Relaxed structures from a DFT study of I on Te's site in ZnTe (F-43m)

They can include metastable forms and reference structures, such as a clean host or a free molecule. Learned potentials proposed many of the starting structures, and made any amorphous part.

A periodic cell (ITe26Zn27, charge -1), relaxed in HSE06:
54
Lattice="9.1221 0 -9.1221 0 9.1221 -9.1221 9.1221 9.1221 0" pbc="T T T"
I 11.089 10.531 -16.909
Te 13.749 13.731 -16.688
Te 16.691 16.657 -16.641
Zn 12.044 15.084 -15.141
Zn 15.139 18.151 -15.101
Te 10.41 13.459 -13.933
Te 10.675 7.646 -13.697
Te 13.73 10.684 -13.654
Te 16.775 13.695 -13.67
Te 13.567 16.64 -13.653
Te 7.47 10.561 -13.514
Zn 12.043 12.264 -12.303
Zn 12.196 6.13 -12.165
Zn 9.324 15.147 -12.24
Zn 15.192 15.206 -12.173
Zn 9.163 9.146 -12.123
Zn 6.086 12.224 -12.094
Zn 12.075 18.149 -12.088
Te 7.628 7.585 -10.663
Te 4.605 10.595 -10.696
Te 16.732 10.714 -10.716
Te 7.661 13.72 -10.652
Te 13.583 13.71 -10.728
Te 10.699 4.581 -10.632
Te 13.717 7.629 -10.633
Te 10.689 10.666 -10.64
Te 10.462 16.801 -10.591
Zn 12.071 15.292 -9.252
Zn 3.309 12.291 -9.249
Zn 15.189 12.279 -9.236
Zn 9.185 6.143 -9.122
Zn 6.118 9.126 -9.126
Zn 12.223 9.184 -9.092
Zn 9.144 12.184 -9.124
Zn 6.134 15.223 -9.136
Zn 8.28 0.816 -8.299
Te 7.523 4.723 -7.688
Te 4.584 7.556 -7.662
Te 10.698 7.627 -7.592
Te 7.636 10.636 -7.606
Te 13.777 10.673 -7.593
Te 10.691 13.691 -7.616
Zn 8.301 2.464 -6.637
Zn 3.098 3.059 -6.097
Zn 0.063 6.075 -6.078
Zn 6.099 6.16 -6.062
Zn 9.149 9.132 -6.061
Zn 6.14 12.172 -6.079
Zn 3.265 9.04 -6.006
Te 4.591 4.592 -4.554
Te 10.704 10.646 -4.571
Te 7.653 7.597 -4.537
Zn 0.084 3.063 -3.06
Zn 6.133 9.135 -3.043

A periodic cell (ITe26Zn27, charge +1), relaxed in DD-RSH-CAM:
54
Lattice="9.1221 0 -9.1221 0 9.1221 -9.1221 9.1221 9.1221 0" pbc="T T T"
I 10.644 10.622 -16.727
Te 13.702 13.695 -16.697
Te 16.718 16.711 -16.708
Te 10.625 7.587 -13.675
Te 7.59 10.621 -13.672
Te 13.701 10.667 -13.669
Te 10.674 13.697 -13.666
Te 16.726 13.69 -13.683
Te 13.688 16.728 -13.681
Zn 6.084 6.092 -12.163
Zn 9.133 9.134 -12.143
Zn 12.162 12.162 -12.133
Te 10.618 4.571 -10.661
Te 4.57 10.623 -10.654
Te 16.713 10.66 -10.658
Te 10.662 16.709 -10.652
Te 7.599 7.604 -10.647
Te 13.681 7.598 -10.641
Te 10.643 10.639 -10.634
Te 7.604 13.675 -10.642
Te 13.686 13.69 -10.644
Zn 9.127 6.112 -9.122
Zn 6.1 9.134 -9.116
Zn 12.165 9.125 -9.123
Zn 9.122 12.166 -9.122
Zn 15.179 12.158 -9.12
Zn 12.155 15.186 -9.112
Te 7.585 4.572 -7.632
Te 4.57 7.587 -7.622
Te 10.642 7.607 -7.604
Te 7.609 10.637 -7.602
Te 13.673 10.64 -7.605
Te 10.644 13.667 -7.603
Zn 3.045 3.046 -6.079
Zn 6.08 6.086 -6.071
Zn 12.163 6.116 -6.086
Zn 9.124 9.126 -6.082
Zn 15.186 9.135 -6.093
Zn 6.112 12.163 -6.085
Zn 9.134 15.187 -6.092
Zn 3.163 9.013 -5.961
Zn 8.987 3.19 -5.944
Te 4.561 4.555 -4.563
Te 7.605 7.598 -4.567
Te 10.642 10.639 -4.573
Zn 12.156 9.135 -3.061
Zn 9.129 12.161 -3.068
Zn 6.081 3.055 -3.039
Zn 3.056 6.086 -3.042
Zn 9.11 6.087 -3.038
Zn 6.085 9.107 -3.041
Zn 3.169 3.178 -0.125
Zn 9.016 9.021 -0.111
Zn 6.087 6.087 -0.014

A periodic cell (ITe26Zn27, net moment 1 μB), relaxed in DD-RSH-CAM:
54
Lattice="9.1221 0 -9.1221 0 9.1221 -9.1221 9.1221 9.1221 0" pbc="T T T"
Zn 15.212 15.213 -18.187
I 10.536 10.533 -16.835
Te 13.664 13.653 -16.694
Te 16.702 16.724 -16.625
Zn 15.218 12.164 -15.184
Te 10.641 7.617 -13.687
Te 13.699 10.636 -13.67
Te 7.61 10.651 -13.679
Te 10.677 13.652 -13.705
Te 16.732 13.687 -13.673
Te 13.696 16.728 -13.669
Zn 6.095 6.094 -12.152
Zn 12.186 12.163 -12.15
Zn 9.181 15.211 -12.162
Zn 12.182 6.12 -12.146
Zn 9.136 9.146 -12.15
Zn 15.264 9.15 -12.107
Zn 6.102 12.195 -12.144
Te 10.731 16.726 -10.664
Te 10.638 4.574 -10.644
Te 7.609 7.617 -10.637
Te 13.698 7.612 -10.613
Te 4.566 10.65 -10.639
Te 10.652 10.654 -10.633
Te 16.761 10.727 -10.606
Te 7.616 13.709 -10.632
Te 13.694 13.69 -10.637
Zn 6.068 3.053 -9.112
Zn 3.045 6.077 -9.12
Zn 9.133 6.109 -9.114
Zn 6.095 9.146 -9.111
Zn 12.168 9.135 -9.114
Zn 9.122 12.18 -9.124
Te 7.603 4.573 -7.609
Te 4.557 7.615 -7.608
Te 10.653 7.609 -7.595
Te 7.613 10.654 -7.595
Te 13.677 10.657 -7.591
Te 10.648 13.686 -7.6
Zn 6.059 0.026 -6.059
Zn 3.053 3.071 -6.071
Zn 0.01 6.074 -6.075
Zn 6.099 6.119 -6.068
Zn 12.175 6.101 -6.073
Zn 9.133 9.135 -6.08
Zn 9.086 3.092 -6.05
Zn 3.083 9.115 -6.042
Te 4.575 4.584 -4.55
Te 7.633 7.611 -4.551
Te 10.655 10.656 -4.569
Zn 3.058 0.024 -3.062
Zn 0.014 3.052 -3.054
Zn 8.245 8.219 -0.868
Zn 3.076 3.093 -0.041

A periodic cell (ITe26Zn27, charge -1), relaxed in DD-RSH-CAM:
54
Lattice="9.1221 0 -9.1221 0 9.1221 -9.1221 9.1221 9.1221 0" pbc="T T T"
I 11.096 10.526 -16.917
Te 13.753 13.739 -16.68
Te 16.7 16.647 -16.642
Zn 12.022 15.065 -15.137
Zn 15.153 18.142 -15.093
Te 10.362 13.422 -13.97
Te 10.667 7.655 -13.703
Te 16.775 13.698 -13.665
Te 13.732 10.691 -13.646
Te 13.543 16.631 -13.65
Te 7.471 10.558 -13.501
Zn 12.022 12.267 -12.318
Zn 12.185 6.131 -12.168
Zn 9.332 15.137 -12.248
Zn 15.186 15.208 -12.172
Zn 9.167 9.148 -12.116
Zn 12.06 18.145 -12.073
Te 7.63 7.581 -10.662
Te 4.604 10.591 -10.699
Te 16.745 10.709 -10.721
Te 7.662 13.722 -10.656
Te 13.565 13.715 -10.735
Te 10.696 4.578 -10.629
Te 13.712 7.63 -10.633
Te 10.695 10.669 -10.632
Te 10.417 16.823 -10.575
Zn 12.052 15.308 -9.26
Zn 3.315 12.296 -9.249
Zn 15.201 12.283 -9.242
Zn 9.193 6.148 -9.118
Zn 6.117 9.12 -9.126
Zn 12.236 9.194 -9.082
Zn 9.142 12.186 -9.123
Zn 6.132 15.224 -9.142
Zn 8.297 0.812 -8.294
Te 7.524 4.738 -7.692
Te 4.579 7.549 -7.666
Te 10.707 7.636 -7.589
Te 7.633 10.636 -7.609
Te 13.815 10.671 -7.593
Te 10.702 13.685 -7.616
Zn 8.343 2.492 -6.613
Zn 3.114 3.048 -6.106
Zn 0.069 6.066 -6.08
Zn 6.095 6.16 -6.056
Zn 9.147 9.133 -6.062
Zn 6.144 12.173 -6.077
Zn 3.264 9.046 -6.005
Te 4.584 4.594 -4.554
Te 10.716 10.646 -4.579
Te 7.656 7.593 -4.535
Zn 0.09 3.059 -3.068
Zn 6.081 3.108 -2.973
Zn 6.135 9.129 -3.041

A periodic cell (ITe26Zn27, net moment 1 μB), relaxed in DD-RSH-CAM:
54
Lattice="9.1221 0 -9.1221 0 9.1221 -9.1221 9.1221 9.1221 0" pbc="T T T"
Zn 15.184 15.19 -18.195
I 10.697 10.7 -16.771
Te 16.74 16.732 -16.708
Te 13.657 13.678 -16.645
Zn 9.129 6.081 -15.185
Te 10.653 7.589 -13.665
Te 7.635 10.616 -13.703
Te 13.675 10.648 -13.675
Te 10.638 13.685 -13.663
Te 16.722 13.682 -13.679
Te 13.681 16.717 -13.68
Zn 6.075 6.079 -12.153
Zn 9.127 9.108 -12.15
Zn 6.074 12.108 -12.159
Zn 12.141 6.027 -12.106
Zn 15.17 9.103 -12.145
Zn 12.146 12.156 -12.145
Te 4.574 10.555 -10.653
Te 10.564 4.541 -10.596
Te 7.596 7.592 -10.639
Te 13.668 7.587 -10.621
Te 10.63 10.632 -10.632
Te 16.702 10.645 -10.648
Te 7.569 13.664 -10.64
Te 13.667 13.678 -10.635
Te 10.632 16.711 -10.642
Zn 9.102 6.099 -9.104
Zn 6.092 9.11 -9.111
Zn 12.156 9.121 -9.117
Zn 9.106 12.171 -9.129
Zn 15.178 12.156 -9.111
Zn 12.141 15.192 -9.107
Te 7.568 4.564 -7.604
Te 4.546 7.59 -7.602
Te 10.623 7.607 -7.591
Te 7.595 10.635 -7.601
Te 13.671 10.629 -7.589
Te 10.627 13.667 -7.589
Zn 3.041 3.045 -6.067
Zn 6.045 6.067 -6.058
Zn 12.138 6.105 -6.064
Zn 9.093 9.115 -6.069
Zn 15.194 9.122 -6.075
Zn 6.09 12.161 -6.078
Zn 9.066 3.103 -6.037
Zn 3.069 9.077 -6.028
Te 7.576 7.586 -4.551
Te 10.628 10.629 -4.568
Te 4.559 4.538 -4.538
Zn 12.146 9.114 -3.057
Zn 9.086 6.065 -3.02
Zn 9.122 12.16 -3.049
Zn 3.956 3.93 -0.904
Zn 9.07 9.089 -0.043

A periodic cell (ITe26Zn27, atomic moments summing to 0.5 μB), relaxed in r2SCAN+rVV10:
54
Lattice="9.1221 0 -9.1221 0 9.1221 -9.1221 9.1221 9.1221 0" pbc="T T T"
I 10.62 10.658 -16.704
Te 13.708 13.679 -16.718
Te 16.734 16.715 -16.72
Te 10.648 7.59 -13.686
Te 7.593 10.563 -13.66
Te 13.703 10.644 -13.679
Te 10.723 13.657 -13.726
Te 16.734 13.678 -13.685
Te 13.685 16.719 -13.688
Zn 6.086 6.083 -12.166
Zn 6.09 12.118 -12.165
Zn 12.169 12.159 -12.152
Zn 9.133 15.137 -12.223
Zn 9.138 9.111 -12.144
Te 10.643 4.556 -10.658
Te 13.708 7.584 -10.65
Te 10.626 16.696 -10.668
Te 7.601 7.598 -10.642
Te 4.535 10.617 -10.629
Te 10.656 10.627 -10.638
Te 16.73 10.645 -10.648
Te 7.6 13.656 -10.646
Te 13.681 13.68 -10.64
Zn 9.147 6.108 -9.144
Zn 6.088 9.123 -9.119
Zn 12.19 9.115 -9.13
Zn 9.128 12.161 -9.126
Zn 15.196 12.159 -9.122
Zn 6.114 15.191 -9.133
Zn 12.153 15.203 -9.133
Te 7.619 4.57 -7.687
Te 4.551 7.596 -7.613
Te 10.66 7.601 -7.611
Te 7.61 10.629 -7.608
Te 13.688 10.632 -7.601
Te 10.654 13.668 -7.609
Zn 3.056 3.046 -6.075
Zn 0.02 6.073 -6.091
Zn 6.105 6.061 -6.117
Zn 12.185 6.098 -6.094
Zn 9.133 9.122 -6.087
Zn 15.201 9.121 -6.081
Zn 6.108 12.158 -6.087
Zn 3.115 9.067 -6.023
Zn 8.229 3.915 -5.21
Te 4.577 4.545 -4.559
Te 7.612 7.595 -4.581
Te 10.652 10.631 -4.569
Zn 3.07 6.069 -3.054
Zn 6.114 9.106 -3.054
Zn 9.139 12.156 -3.054
Zn 12.154 9.108 -3.048
Zn 3.114 3.108 -0.059
Zn 9.087 9.058 -0.068

A periodic cell (ITe26Zn27, atomic moments summing to 0.5 μB), relaxed in r2SCAN+rVV10:
54
Lattice="9.1221 0 -9.1221 0 9.1221 -9.1221 9.1221 9.1221 0" pbc="T T T"
Zn 15.158 15.167 -18.208
I 10.646 10.638 -16.729
Te 16.709 16.7 -16.721
Te 13.642 13.661 -16.647
Te 10.645 7.562 -13.653
Te 7.614 10.61 -13.688
Te 13.686 10.645 -13.677
Te 10.642 13.692 -13.668
Te 16.721 13.684 -13.684
Te 13.684 16.72 -13.689
Zn 6.083 6.092 -12.164
Zn 12.154 6.021 -12.091
Zn 9.14 9.117 -12.15
Zn 15.182 9.111 -12.144
Zn 6.067 12.121 -12.144
Zn 12.155 12.166 -12.149
Te 10.553 4.545 -10.598
Te 7.6 7.595 -10.646
Te 13.669 7.596 -10.624
Te 4.571 10.558 -10.65
Te 10.64 10.638 -10.633
Te 16.714 10.646 -10.647
Te 7.583 13.667 -10.641
Te 13.678 13.683 -10.644
Te 10.643 16.719 -10.646
Zn 9.099 6.11 -9.104
Zn 6.1 9.116 -9.117
Zn 12.156 9.125 -9.114
Zn 9.112 12.174 -9.129
Zn 15.183 12.161 -9.116
Zn 12.148 15.199 -9.113
Te 7.572 4.564 -7.606
Te 4.551 7.595 -7.606
Te 10.623 7.604 -7.588
Te 7.596 10.639 -7.601
Te 13.671 10.632 -7.598
Te 10.633 13.666 -7.599
Zn 3.043 3.048 -6.072
Zn 0.007 6.081 -6.077
Zn 6.048 6.072 -6.061
Zn 12.147 6.11 -6.065
Zn 9.106 9.132 -6.071
Zn 15.198 9.127 -6.088
Zn 6.094 12.17 -6.082
Zn 9.04 3.116 -6.005
Zn 3.083 9.047 -5.992
Te 7.583 7.59 -4.558
Te 10.634 10.635 -4.56
Te 4.556 4.535 -4.545
Zn 0.003 3.049 -3.052
Zn 12.158 9.122 -3.061
Zn 9.094 6.078 -3.021
Zn 3.925 3.916 -0.89
Zn 9.043 9.057 -0.051
